Computed properties of C2H6Se6 (P21/c)

This crystal was modelled from C2H6O6 (P21/c) by replacing O by Se.

How was it computed?
The geometry is from r2SCAN+D3(BJ) (our DFT code, 500 eV cutoff) under symmetry constraints. Single-point runs followed with the hybrid HSE06+D3(BJ) (our DFT code).

Computing times, on virtual CPUs of a shared AMD EPYC server
Method | k-points | One run
r2SCAN+D3(BJ) (our DFT code) | 3×4×1 | 70 s on 2 CPUs
r2SCAN+D3(BJ) (GPAW) | 3×4×1 | not given
r2SCAN+D3(BJ)-ATM (our DFT code) | 3×4×1 | 28 s on 2 CPUs
MS1 (VASP) | 3×4×1 | not given
DD-RSH-CAM (VASP) | 2×2×1 | not given
HSE06+D3(BJ) (our DFT code) | 3×4×1 | 98 s on 2 CPUs
One run is the wall time to compute the 28-atom cell from scratch, at fixed geometry with those k-points, plus any analysis of its bands, orbitals and charges, which differs between methods. One run of DD-RSH-CAM (VASP) leaves out the run for its permittivity.

An atom moved by 1.3 Å as the cell relaxed, so its bonds may not be those that it was built with. The cell's proportions changed by 26% as it relaxed. The formation energy's elemental references include diamond-cubic C.

Where are the atoms?
data_C2H6Se6
_symmetry_space_group_name_H-M 'P21/c'
_symmetry_Int_Tables_number 14
_cell_length_a 8.875
_cell_length_b 4.117
_cell_length_c 15.197
_cell_angle_alpha 90
_cell_angle_beta 110.06
_cell_angle_gamma 90
loop_
_atom_site_label
_atom_site_fract_x
_atom_site_fract_y
_atom_site_fract_z
H1 0.1555 0.1967 0.2101
H2 0.3463 0.3077 0.4048
H3 0.5319 0.2023 0.3508
C1 0.0556 0.0785 0.0411
Se1 0.0093 0.0187 0.1526
Se2 0.2256 0.3094 0.038
Se3 0.4086 0.4559 0.3356

What is known of its stability?
In r2SCAN+D3(BJ) it is unstable against its elements.

What does the calculation predict?
Property | Method and value
Band gap (eV) | r2SCAN+D3(BJ) gives 0.60, HSE06+D3(BJ) gives 1.03
Formation energy (eV/atom) | r2SCAN+D3(BJ) gives 0.238
Volume per atom (Å³) | r2SCAN+D3(BJ) gives 18.63
Harmonic-mean electron mass (m_e) | r2SCAN+D3(BJ) gives 1.488, HSE06+D3(BJ) gives 1.457

In r2SCAN+D3(BJ) the gap is nearly direct; the valence edge is mainly Se p; the conduction edge is mainly Se p. The hybrid DD-RSH-CAM in the program VASP disagrees on the band gap, giving 1.59 eV.